Relaxed structures: Bi2S3

Films of Bi2S3 with (0001) faces were cut to different thicknesses. Each has the bulk's composition, and bare surfaces. The in-plane lattice was held at the bulk's, and all atoms relaxed.

Bi2S3 (R-3c), relaxed in HSE06 (our DFT code):
{"group": "R-3c", "cell": {"a": 7.227, "c": 18.529}, "sites": [["Bi", "12c", 0, 0, 0.1522], ["S", "18e", 0, 0.2852, 0.75]]}

Bi2S3 (R-3c), relaxed in r2SCAN+D4 (our DFT code):
{"group": "R-3c", "cell": {"a": 7.136, "c": 18.669}, "sites": [["Bi", "12c", 0, 0, 0.1497], ["S", "18e", 0, 0.2925, 0.25]]}

Bi2S3 (R-3c), relaxed in LDA (CP2K):
{"group": "R-3c", "cell": {"a": 7.107, "c": 18.362}, "sites": [["Bi", "12c", 0, 0, 0.1473], ["S", "18e", 0, 0.2895, 0.75]]}

The (0001) surface of Bi2S3 (R-3c), 6.2 Å film, relaxed in HSE06 (our DFT code):
10
Lattice="7.2266 0 0 -3.6133 6.2585 0 0 0 18.5496" pbc="T T F"
Bi 3.613 2.086 6.912
S 1.182 2.086 7.744
S -2.398 4.191 7.744
S 1.215 6.239 7.744
Bi 0 0 9.275
Bi 0 4.172 9.275
S -1.182 2.086 10.805
S 2.398 4.191 10.805
S -1.215 6.239 10.805
Bi 3.613 2.086 11.638

The (0001) surface of Bi2S3 (R-3c), 6.2 Å film, relaxed in PBEsol (our DFT code):
10
Lattice="7.1221 0 0 -3.5611 6.1679 0 0 0 18.5496" pbc="T T F"
Bi 3.561 2.056 6.896
S 1.121 2.056 7.702
S -2.341 4.169 7.702
S 1.22 6.111 7.702
Bi 0 0 9.275
Bi 0 4.112 9.275
S -1.121 2.056 10.848
S 2.341 4.169 10.848
S -1.22 6.111 10.848
Bi 3.561 2.056 11.653

The (0001) surface of Bi2S3 (R-3c), 6.2 Å film, relaxed in r2SCAN (our DFT code):
10
Lattice="7.1754 0 0 -3.5877 6.2141 0 0 0 18.5496" pbc="T T F"
Bi 3.588 2.071 6.865
S 1.152 2.071 7.704
S -2.37 4.181 7.704
S 1.218 6.176 7.704
Bi 0 0 9.275
Bi 0 4.143 9.275
S -1.152 2.071 10.846
S 2.37 4.181 10.846
S -1.218 6.176 10.846
Bi 3.588 2.071 11.685

The (0001) surface of Bi2S3 (R-3c), 6.2 Å film, relaxed in r2SCAN+D4 (our DFT code):
10
Lattice="7.1364 0 0 -3.5682 6.1803 0 0 0 18.5496" pbc="T T F"
Bi 3.568 2.06 6.85
S 1.14 2.06 7.696
S -2.354 4.163 7.696
S 1.214 6.138 7.696
Bi 0 0 9.275
Bi 0 4.12 9.275
S -1.14 2.06 10.854
S 2.354 4.163 10.854
S -1.214 6.138 10.854
Bi 3.568 2.06 11.7

The (0001) surface of Bi2S3 (R-3c), 6.2 Å film, relaxed in LDA (CP2K):
10
Lattice="7.107 0 0 -3.5535 6.1548 0 0 0 18.5496" pbc="T T F"
Bi 3.553 2.052 6.934
S 1.098 2.052 7.695
S -2.325 4.179 7.695
S 1.228 6.079 7.695
Bi 0 0 9.275
Bi 0 4.103 9.275
S -1.098 2.052 10.854
S 2.326 4.179 10.854
S -1.228 6.079 10.854
Bi 3.553 2.052 11.615

The (0001) surface of Bi2S3 (R-3c), 9.3 Å film, relaxed in HSE06 (our DFT code):
15
Lattice="7.2266 0 0 -3.6133 6.2585 0 0 0 21.6428" pbc="T T F"
Bi 3.613 2.086 6.934
S 5.018 0.132 7.783
S 1.219 1.847 7.783
S 4.603 4.28 7.783
Bi 0 4.172 9.045
Bi 0 0 9.432
S -1.044 2.364 10.821
S 2.088 4.172 10.821
S -1.044 5.981 10.821
Bi 3.613 2.086 12.21
Bi 0 4.172 12.598
S 4.832 0.239 13.859
S 1.405 1.954 13.859
S 4.603 4.065 13.859
Bi 0 0 14.709

The (0001) surface of Bi2S3 (R-3c), 9.3 Å film, relaxed in PBEsol (our DFT code):
15
Lattice="7.1221 0 0 -3.5611 6.1679 0 0 0 21.6428" pbc="T T F"
Bi 3.561 2.056 6.918
S 4.957 0.071 7.734
S 1.144 1.84 7.734
S 4.582 4.257 7.734
Bi 0 4.112 8.996
Bi 0 0 9.497
S -1.053 2.289 10.821
S 2.105 4.112 10.821
S -1.053 5.935 10.821
Bi 3.561 2.056 12.146
Bi 0 4.112 12.647
S 4.705 0.216 13.909
S 1.396 1.985 13.909
S 4.582 3.967 13.909
Bi 0 0 14.724

The (0001) surface of Bi2S3 (R-3c), 9.3 Å film, relaxed in r2SCAN (our DFT code):
15
Lattice="7.1754 0 0 -3.5877 6.2141 0 0 0 21.6428" pbc="T T F"
Bi 3.588 2.071 6.866
S 4.97 0.089 7.72
S 1.18 1.865 7.72
S 4.613 4.26 7.72
Bi 0 4.143 9.001
Bi 0 0 9.454
S -1.061 2.305 10.821
S 2.122 4.143 10.821
S -1.061 5.981 10.821
Bi 3.588 2.071 12.189
Bi 0 4.143 12.642
S 4.767 0.206 13.923
S 1.383 1.982 13.923
S 4.613 4.025 13.923
Bi 0 0 14.777

The (0001) surface of Bi2S3 (R-3c), 9.3 Å film, relaxed in r2SCAN+D4 (our DFT code):
15
Lattice="7.1364 0 0 -3.5682 6.1803 0 0 0 21.6428" pbc="T T F"
Bi 3.568 2.06 6.853
S 4.941 0.079 7.714
S 1.166 1.862 7.714
S 4.598 4.24 7.714
Bi 0 4.12 8.994
Bi 0 0 9.468
S -1.062 2.28 10.821
S 2.125 4.12 10.821
S -1.062 5.96 10.821
Bi 3.568 2.06 12.175
Bi 0 4.12 12.649
S 4.734 0.198 13.929
S 1.373 1.981 13.929
S 4.598 4.001 13.929
Bi 0 0 14.79

The (0001) surface of Bi2S3 (R-3c), 9.3 Å film, relaxed in LDA (CP2K):
15
Lattice="7.107 0 0 -3.5535 6.1548 0 0 0 21.6428" pbc="T T F"
Bi 3.553 2.052 6.981
S 4.976 0.064 7.75
S 1.121 1.814 7.75
S 4.564 4.277 7.75
Bi 0 4.103 8.98
Bi 0 0 9.552
S -1.044 2.294 10.821
S 2.089 4.103 10.821
S -1.044 5.912 10.821
Bi 3.553 2.052 12.091
Bi 0 4.103 12.663
S 4.674 0.238 13.893
S 1.422 1.988 13.893
S 4.564 3.929 13.893
Bi 0 0 14.662

The (0001) surface of Bi2S3 (R-3c), 12.4 Å film, relaxed in HSE06 (our DFT code):
20
Lattice="7.2266 0 0 -3.6133 6.2585 0 0 0 24.736" pbc="T T F"
Bi 3.613 2.086 6.937
S 4.974 0.151 7.864
S 1.257 1.875 7.864
S 4.609 4.232 7.864
Bi 0 4.172 9.143
Bi 0 0 9.454
S -0.884 2.321 10.939
S 2.045 4.332 10.939
S -1.161 5.864 10.939
Bi 3.613 2.086 11.985
Bi 0 4.172 12.751
S 4.774 0.395 13.797
S 1.568 1.926 13.797
S 4.498 3.937 13.797
Bi 0 0 15.282
Bi 3.613 2.086 15.593
S -0.996 2.026 16.872
S 2.357 4.383 16.872
S -1.361 6.108 16.872
Bi 0 4.172 17.799

The (0001) surface of Bi2S3 (R-3c), 12.4 Å film, relaxed in PBEsol (our DFT code):
20
Lattice="7.1221 0 0 -3.5611 6.1679 0 0 0 24.736" pbc="T T F"
Bi 3.561 2.056 6.911
S 4.921 0.089 7.795
S 1.177 1.862 7.795
S 4.585 4.217 7.795
Bi 0 4.112 9.079
Bi 0 0 9.497
S -0.91 2.261 10.925
S 2.058 4.249 10.925
S -1.148 5.826 10.925
Bi 3.561 2.056 11.948
Bi 0 4.112 12.788
S 4.709 0.342 13.811
S 1.503 1.919 13.811
S 4.471 3.907 13.811
Bi 0 0 15.239
Bi 3.561 2.056 15.657
S -1.024 1.951 16.941
S 2.384 4.306 16.941
S -1.36 6.079 16.941
Bi 0 4.112 17.825

The (0001) surface of Bi2S3 (R-3c), 12.4 Å film, relaxed in r2SCAN (our DFT code):
20
Lattice="7.1754 0 0 -3.5877 6.2141 0 0 0 24.736" pbc="T T F"
Bi 3.588 2.071 6.846
S 4.936 0.111 7.769
S 1.215 1.884 7.769
S 4.611 4.22 7.769
Bi 0 4.143 9.069
Bi 0 0 9.442
S -0.915 2.277 10.905
S 2.073 4.283 10.905
S -1.158 5.868 10.905
Bi 3.588 2.071 11.969
Bi 0 4.143 12.767
S 4.746 0.346 13.831
S 1.515 1.931 13.831
S 4.503 3.937 13.831
Bi 0 0 15.294
Bi 3.588 2.071 15.667
S -1.024 1.994 16.967
S 2.372 4.33 16.967
S -1.349 6.104 16.967
Bi 0 4.143 17.89

The (0001) surface of Bi2S3 (R-3c), 12.4 Å film, relaxed in r2SCAN+D4 (our DFT code):
20
Lattice="7.1364 0 0 -3.5682 6.1803 0 0 0 24.736" pbc="T T F"
Bi 3.568 2.06 6.839
S 4.908 0.103 7.772
S 1.204 1.879 7.772
S 4.593 4.199 7.772
Bi 0 4.12 9.069
Bi 0 0 9.46
S -0.912 2.256 10.912
S 2.071 4.263 10.912
S -1.159 5.842 10.912
Bi 3.568 2.06 11.953
Bi 0 4.12 12.783
S 4.727 0.338 13.824
S 1.497 1.918 13.824
S 4.48 3.925 13.824
Bi 0 0 15.276
Bi 3.568 2.06 15.667
S -1.025 1.982 16.964
S 2.365 4.302 16.964
S -1.339 6.077 16.964
Bi 0 4.12 17.897

The (0001) surface of Bi2S3 (R-3c), 12.4 Å film, relaxed in LDA (CP2K):
20
Lattice="7.107 0 0 -3.5535 6.1548 0 0 0 24.736" pbc="T T F"
Bi 3.553 2.052 6.997
S 4.933 0.081 7.843
S 1.157 1.843 7.843
S 4.571 4.231 7.843
Bi 0 4.103 9.109
Bi 0 0 9.569
S -0.886 2.262 10.967
S 2.038 4.256 10.967
S -1.152 5.792 10.967
Bi 3.553 2.052 11.875
Bi 0 4.103 12.861
S 4.705 0.363 13.769
S 1.515 1.898 13.769
S 4.44 3.893 13.769
Bi 0 0 15.167
Bi 3.553 2.052 15.627
S -1.017 1.924 16.893
S 2.396 4.312 16.893
S -1.379 6.074 16.893
Bi 0 4.103 17.739
